Relaxed structures: AgCuPS4

One point defect at a time was put into AgCuPS4: Ag vacancy; S-on-Ag antisite. The perfect cell has 35 atoms. Its lattice was held, and the atoms relaxed.

A neutral Ag vacancy in AgCuPS4 (I-4), 35-atom cell, relaxed in r2SCAN:
{"group": "I-4", "cell": {"a": 13.257, "c": 8.613}, "sites": [["Ag", "8g", 0.1011, 0.3, 0.5023], ["Cu", "2b", 0, 0, 0.5], ["Cu", "8g", 0.1006, 0.2976, 0.0127], ["P", "2d", 0, 0.5, 0.75], ["P", "8g", 0.0978, 0.8004, 0.2433], ["S", "8g", 0.0217, 0.1606, 0.1117], ["S", "8g", 0.0295, 0.6294, 0.8733], ["S", "8g", 0.0671, 0.6712, 0.3681], ["S", "8g", 0.0733, 0.131, 0.6267], ["S", "8g", 0.231, 0.7688, 0.1286]]}

A neutral Ag vacancy in AgCuPS4 (I-4), 35-atom cell, relaxed in PBEsol:
{"group": "I-4", "cell": {"a": 13.005, "c": 8.624}, "sites": [["Ag", "8g", 0.1011, 0.3001, 0.5017], ["Cu", "2b", 0, 0, 0.5], ["Cu", "8g", 0.101, 0.2975, 0.0113], ["P", "2d", 0, 0.5, 0.75], ["P", "8g", 0.0979, 0.8002, 0.2423], ["S", "8g", 0.022, 0.158, 0.1074], ["S", "8g", 0.0309, 0.6325, 0.8727], ["S", "8g", 0.0653, 0.6683, 0.367], ["S", "8g", 0.0704, 0.1326, 0.6282], ["S", "8g", 0.2333, 0.235, 0.8695]]}

A neutral S-on-Ag antisite in AgCuPS4 (I-4), 35-atom cell, relaxed in r2SCAN:
35
Lattice="0 0 -8.6128 -8.8931 2.9644 4.3064 2.9644 8.8931 4.3064" pbc="T T T"
S -1.678 1.128 -5.411
Cu -0.057 0.018 -4.294
Ag -3.057 2.924 -4.331
Cu -0.1 5.955 -4.184
S -6.865 3.917 -3.666
S 1.018 7.681 -3.299
S -1.26 4.312 -3.224
P -0.089 8.933 -2.173
P -5.879 2.751 -2.088
P -0.136 2.995 -2.112
S -4.256 10.037 -1.306
S -4.729 4.167 -1.196
S -1.418 7.741 -1.16
S 1.245 4.191 -1.145
S -1.417 1.898 -1.011
S -7.184 7.891 -0.859
S -5.26 11.534 -0.125
Cu -3.072 3.063 -0.011
Ag -0.029 6.014 0.027
Cu -2.908 8.848 0.098
Ag -5.979 5.898 0.207
S -7.876 4.616 1.138
S -1.87 4.636 1.096
S -4.196 1.461 1.178
S -4.155 7.318 1.175
S 1.779 7.354 1.248
S -1.674 10.31 1.326
P -2.986 5.966 2.175
S -4.34 4.813 3.2
S -1.644 7.103 3.223
S -4.39 10.675 3.204
Cu -5.947 6.096 4.103
Ag -2.983 8.888 4.389
S -4.855 7.549 5.497
P -5.984 8.927 6.492

A neutral S-on-Ag antisite in AgCuPS4 (I-4), 35-atom cell, relaxed in PBEsol:
35
Lattice="0 0 -8.6235 -8.724 2.908 4.3118 2.908 8.724 4.3118" pbc="T T T"
S -1.615 1.162 -5.415
Cu -0.047 0.017 -4.297
Ag -2.99 2.886 -4.303
Cu -0.082 5.84 -4.197
S -6.786 3.905 -3.646
S 1.078 7.503 -3.263
S -1.27 4.27 -3.178
P -0.064 8.768 -2.17
P -5.782 2.685 -2.1
P -0.131 2.938 -2.095
S -4.13 9.85 -1.345
S -4.637 4.117 -1.209
S -1.396 7.555 -1.173
S 1.257 4.139 -1.137
S -1.419 1.825 -0.994
S -7.098 7.679 -0.908
S -5.199 11.399 -0.264
Cu -3.033 3.022 -0.01
Ag -0.015 5.901 0.043
Cu -2.856 8.678 0.082
Ag -5.867 5.791 0.195
S -1.799 4.529 1.109
S -4.145 1.447 1.178
S -7.687 4.5 1.168
S -4.115 7.209 1.191
S 1.717 7.245 1.263
S -1.608 10.096 1.312
P -2.924 5.861 2.184
S -4.278 4.671 3.184
S -1.587 7.013 3.234
S -4.359 10.416 3.173
Cu -5.846 5.925 4.16
Ag -2.946 8.726 4.411
S -4.723 7.356 5.504
P -5.868 8.741 6.494
